Crystal record: Ba2CdH6 (P-3m1)

Ba2CdH6 was derived from Ba2MgH6 (P-3m1) by replacing Mg by Cd.

Method
Our DFT code relaxed the cell in r2SCAN, with our DFT code's soft PAW datasets, plane waves to 500 eV, Gaussian smearing of 0.02 eV. That geometry also served for the hybrid HSE06 (VASP) and WC+SOC (GPAW). A copy was also relaxed with PBEsol (our DFT code).

Computing times, on virtual CPUs of a shared AMD EPYC server
Method | k-points | One run
r2SCAN (our DFT code) | 5×5×6 | 23 s on 1 CPU
PBEsol (our DFT code) | 5×5×6 | 15 s on 1 CPU
WC+SOC (GPAW) | 5×5×6 | not given
revTPSS (VASP) | 5×5×6 | not given
TM (VASP) | 5×5×6 | not given
DD-PBE0 (VASP) | 3×3×3 | not given
HSE06 (VASP) | 3×3×3 | not given
One run is the wall time to compute the 9-atom cell from scratch, at fixed geometry with those k-points, plus any analysis of its bands, orbitals and charges, which differs between methods. One run of DD-PBE0 (VASP) leaves out the run for its permittivity.

Structure
The crystal is trigonal (P-3m1). Its primitive cell in fractional coordinates:
a, b, c = 5.757, 5.757, 4.567 Å; α, β, γ = 90°, 90°, 120°
H 0.1735 0.8265 0.768
H 0.8265 0.1735 0.232
H 0.1735 0.3471 0.768
H 0.8265 0.6529 0.232
H 0.6529 0.8265 0.768
H 0.3471 0.1735 0.232
Cd 0 0 0
Ba 0.3333 0.6667 0.2637
Ba 0.6667 0.3333 0.7363

Cd has 6 H at 2.03 Å.

Properties
Property | Method and value
Band gap (eV) | r2SCAN gives 1.88, HSE06 gives 2.35, PBEsol gives 1.20, WC+SOC gives 1.19
Formation energy (eV/atom) | r2SCAN gives −0.419, PBEsol gives −0.381
Volume per atom (Å³) | r2SCAN gives 14.56, PBEsol gives 13.87
Mean static permittivity | r2SCAN gives 18.2
Bulk modulus (GPa) | PBEsol gives 45
Harmonic-mean electron mass (m_e) | r2SCAN gives 0.370, PBEsol gives 0.350, WC+SOC gives 0.350

In r2SCAN the gap is indirect; the valence edge is mainly H s; the conduction edge is mainly Cd s. The cohesive energies that follow leave out zero-point motion and spin-orbit coupling. Auxiliary-field quantum Monte Carlo (AFQMC, in our DFT code with VASP) gives a cohesive energy of 2.49 ± 0.06 eV/atom at the r2SCAN geometry, while PBEsol gives 2.52, r2SCAN gives 2.55, Hartree-Fock gives 1.74 and the RPA on Hartree-Fock's orbitals gives 2.32.

Stability
At 0 K, r2SCAN finds no imaginary vibration at the zone centre, though the machine-learned potential SevenNet-0 finds it unstable, with imaginary vibration at the zone centre (down to 204i cm⁻¹).